Relaxed structures: Mg2GeSiO6

One point defect at a time was put into Mg2GeSiO6: Ge-on-Si antisite; Ge vacancy; Mg-on-Ge antisite. The perfect cell has 40 atoms. Its lattice was held, and the atoms relaxed.

A neutral Ge-on-Si antisite in Mg2GeSiO6 (R3), 40-atom cell, relaxed in PBEsol (Quantum ESPRESSO):
{"group": "R3", "cell": {"a": 9.724, "c": 13.658}, "sites": [["Ge", "3a", 0, 0, 0.1539], ["Ge", "3a", 0, 0, 0.8457], ["Ge", "9b", 0.1683, 0.8309, 0.179], ["Mg", "3a", 0, 0, 0.361], ["Mg", "3a", 0, 0, 0.6423], ["Mg", "9b", 0.0001, 0.5008, 0.6415], ["Mg", "9b", 0.0032, 0.5007, 0.3602], ["O", "9b", 0.0013, 0.8145, 0.424], ["O", "9b", 0.009, 0.6512, 0.2412], ["O", "9b", 0.0136, 0.1593, 0.2447], ["O", "9b", 0.016, 0.19, 0.5753], ["O", "9b", 0.0212, 0.3542, 0.0911], ["O", "9b", 0.023, 0.8462, 0.0871], ["O", "9b", 0.1664, 0.1442, 0.7567], ["O", "9b", 0.1759, 0.4852, 0.5751], ["Si", "9b", 0.1666, 0.3336, 0.4898]]}

A neutral Mg-on-Ge antisite in Mg2GeSiO6 (R3), 40-atom cell, spin-polarized, relaxed in PBEsol (Quantum ESPRESSO):
{"group": "R3", "cell": {"a": 9.724, "c": 13.658}, "sites": [["Ge", "9b", 0.0003, 0.5001, 0.8448], ["Mg", "3a", 0, 0, 0.3601], ["Mg", "3a", 0, 0, 0.6519], ["Mg", "3a", 0, 0, 0.8533], ["Mg", "9b", 0.166, 0.3335, 0.9743], ["Mg", "9b", 0.1665, 0.3334, 0.6954], ["O", "9b", 0.0094, 0.1514, 0.2409], ["O", "9b", 0.0095, 0.6538, 0.2406], ["O", "9b", 0.0123, 0.1824, 0.5737], ["O", "9b", 0.0221, 0.8555, 0.0891], ["O", "9b", 0.0236, 0.3556, 0.0902], ["O", "9b", 0.1473, 0.6673, 0.0902], ["O", "9b", 0.1627, 0.4659, 0.5769], ["O", "9b", 0.1762, 0.1505, 0.7539], ["Si", "3a", 0, 0, 0.1556], ["Si", "9b", 0.1669, 0.8329, 0.4898]]}
